Relaxed structures: La3InO

In La3InO, every In atom was replaced by Sc, Ga or Y. Each began in the structure of La3InO, and the atoms and the lattice relaxed within its symmetry.

La3InO (Pm-3m), relaxed in WC (Quantum ESPRESSO):
{"group": "Pm-3m", "cell": {"a": 5.015}, "sites": [["In", "1a", 0, 0, 0], ["La", "3c", 0, 0.5, 0.5], ["O", "1b", 0.5, 0.5, 0.5]]}

La3InO (Pm-3m), relaxed in mBEEF (VASP):
{"group": "Pm-3m", "cell": {"a": 5.055}, "sites": [["In", "1a", 0, 0, 0], ["La", "3c", 0, 0.5, 0.5], ["O", "1b", 0.5, 0.5, 0.5]]}

La3InO (Pm-3m), relaxed in sX-LDA (VASP):
{"group": "Pm-3m", "cell": {"a": 5.031}, "sites": [["In", "1a", 0, 0, 0], ["La", "3c", 0, 0.5, 0.5], ["O", "1b", 0.5, 0.5, 0.5]]}

La3InO (Pm-3m), relaxed in LDA (CP2K):
{"group": "Pm-3m", "cell": {"a": 5.001}, "sites": [["In", "1a", 0, 0, 0], ["La", "3c", 0, 0.5, 0.5], ["O", "1b", 0.5, 0.5, 0.5]]}

La3ScO (Pm-3m), relaxed in WC (Quantum ESPRESSO):
{"group": "Pm-3m", "cell": {"a": 5.037}, "sites": [["La", "3c", 0, 0.5, 0.5], ["O", "1b", 0.5, 0.5, 0.5], ["Sc", "1a", 0, 0, 0]]}

La3ScO (Pm-3m), relaxed in r2SCAN+SOC (our DFT code):
{"group": "Pm-3m", "cell": {"a": 5.127}, "sites": [["La", "3c", 0, 0.5, 0.5], ["O", "1b", 0.5, 0.5, 0.5], ["Sc", "1a", 0, 0, 0]]}

La3ScO (Pm-3m), relaxed in mBEEF (VASP):
{"group": "Pm-3m", "cell": {"a": 5.1}, "sites": [["La", "3c", 0, 0.5, 0.5], ["O", "1b", 0.5, 0.5, 0.5], ["Sc", "1a", 0, 0, 0]]}

La3ScO (Pm-3m), relaxed in HSE06 (our DFT code):
{"group": "Pm-3m", "cell": {"a": 5.129}, "sites": [["La", "3c", 0, 0.5, 0.5], ["O", "1b", 0.5, 0.5, 0.5], ["Sc", "1a", 0, 0, 0]]}

La3ScO (Pm-3m), relaxed in sX-LDA (VASP):
{"group": "Pm-3m", "cell": {"a": 5.071}, "sites": [["La", "3c", 0, 0.5, 0.5], ["O", "1b", 0.5, 0.5, 0.5], ["Sc", "1a", 0, 0, 0]]}

La3GaO (Pm-3m), relaxed in WC (Quantum ESPRESSO):
{"group": "Pm-3m", "cell": {"a": 4.944}, "sites": [["Ga", "1a", 0, 0, 0], ["La", "3c", 0, 0.5, 0.5], ["O", "1b", 0.5, 0.5, 0.5]]}

La3GaO (Pm-3m), relaxed in r2SCAN+SOC (our DFT code):
{"group": "Pm-3m", "cell": {"a": 5.009}, "sites": [["Ga", "1a", 0, 0, 0], ["La", "3c", 0, 0.5, 0.5], ["O", "1b", 0.5, 0.5, 0.5]]}

La3GaO (Pm-3m), relaxed in mBEEF (VASP):
{"group": "Pm-3m", "cell": {"a": 4.987}, "sites": [["Ga", "1a", 0, 0, 0], ["La", "3c", 0, 0.5, 0.5], ["O", "1b", 0.5, 0.5, 0.5]]}

La3GaO (Pm-3m), relaxed in HSE06 (our DFT code):
{"group": "Pm-3m", "cell": {"a": 5.003}, "sites": [["Ga", "1a", 0, 0, 0], ["La", "3c", 0, 0.5, 0.5], ["O", "1b", 0.5, 0.5, 0.5]]}

La3GaO (Pm-3m), relaxed in sX-LDA (VASP):
{"group": "Pm-3m", "cell": {"a": 4.962}, "sites": [["Ga", "1a", 0, 0, 0], ["La", "3c", 0, 0.5, 0.5], ["O", "1b", 0.5, 0.5, 0.5]]}

La3YO (Pm-3m), relaxed in WC (Quantum ESPRESSO):
{"group": "Pm-3m", "cell": {"a": 5.095}, "sites": [["La", "3c", 0, 0.5, 0.5], ["O", "1b", 0.5, 0.5, 0.5], ["Y", "1a", 0, 0, 0]]}

La3YO (Pm-3m), relaxed in r2SCAN+SOC (our DFT code):
{"group": "Pm-3m", "cell": {"a": 5.193}, "sites": [["La", "3c", 0, 0.5, 0.5], ["O", "1b", 0.5, 0.5, 0.5], ["Y", "1a", 0, 0, 0]]}

La3YO (Pm-3m), relaxed in mBEEF (VASP):
{"group": "Pm-3m", "cell": {"a": 5.173}, "sites": [["La", "3c", 0, 0.5, 0.5], ["O", "1b", 0.5, 0.5, 0.5], ["Y", "1a", 0, 0, 0]]}

La3YO (Pm-3m), relaxed in sX-LDA (VASP):
{"group": "Pm-3m", "cell": {"a": 5.126}, "sites": [["La", "3c", 0, 0.5, 0.5], ["O", "1b", 0.5, 0.5, 0.5], ["Y", "1a", 0, 0, 0]]}

La3YO (Pm-3m), relaxed in LDA (CP2K):
{"group": "Pm-3m", "cell": {"a": 5.088}, "sites": [["La", "3c", 0, 0.5, 0.5], ["O", "1b", 0.5, 0.5, 0.5], ["Y", "1a", 0, 0, 0]]}

La3YO (Pm-3m), held on the lattice of La3InO, relaxed in r2SCAN (our DFT code):
{"group": "Pm-3m", "cell": {"a": 5.086}, "sites": [["La", "3c", 0, 0.5, 0.5], ["O", "1b", 0.5, 0.5, 0.5], ["Y", "1a", 0, 0, 0]]}

La3YO (Pm-3m), held on the lattice of La3InO, relaxed in PBEsol (our DFT code):
{"group": "Pm-3m", "cell": {"a": 5.012}, "sites": [["La", "3c", 0, 0.5, 0.5], ["O", "1b", 0.5, 0.5, 0.5], ["Y", "1a", 0, 0, 0]]}

La3YO (Pm-3m), held on the lattice of La3InO, relaxed in WC (Quantum ESPRESSO):
{"group": "Pm-3m", "cell": {"a": 5.015}, "sites": [["La", "3c", 0, 0.5, 0.5], ["O", "1b", 0.5, 0.5, 0.5], ["Y", "1a", 0, 0, 0]]}

La3YO (Pm-3m), held on the lattice of La3InO, relaxed in r2SCAN+SOC (our DFT code):
{"group": "Pm-3m", "cell": {"a": 5.085}, "sites": [["La", "3c", 0, 0.5, 0.5], ["O", "1b", 0.5, 0.5, 0.5], ["Y", "1a", 0, 0, 0]]}

La3YO (Pm-3m), held on the lattice of La3InO, relaxed in mBEEF (VASP):
{"group": "Pm-3m", "cell": {"a": 5.055}, "sites": [["La", "3c", 0, 0.5, 0.5], ["O", "1b", 0.5, 0.5, 0.5], ["Y", "1a", 0, 0, 0]]}

La3YO (Pm-3m), held on the lattice of La3InO, relaxed in HSE06 (our DFT code):
{"group": "Pm-3m", "cell": {"a": 5.077}, "sites": [["La", "3c", 0, 0.5, 0.5], ["O", "1b", 0.5, 0.5, 0.5], ["Y", "1a", 0, 0, 0]]}

La3YO (Pm-3m), held on the lattice of La3InO, relaxed in sX-LDA (VASP):
{"group": "Pm-3m", "cell": {"a": 5.031}, "sites": [["La", "3c", 0, 0.5, 0.5], ["O", "1b", 0.5, 0.5, 0.5], ["Y", "1a", 0, 0, 0]]}
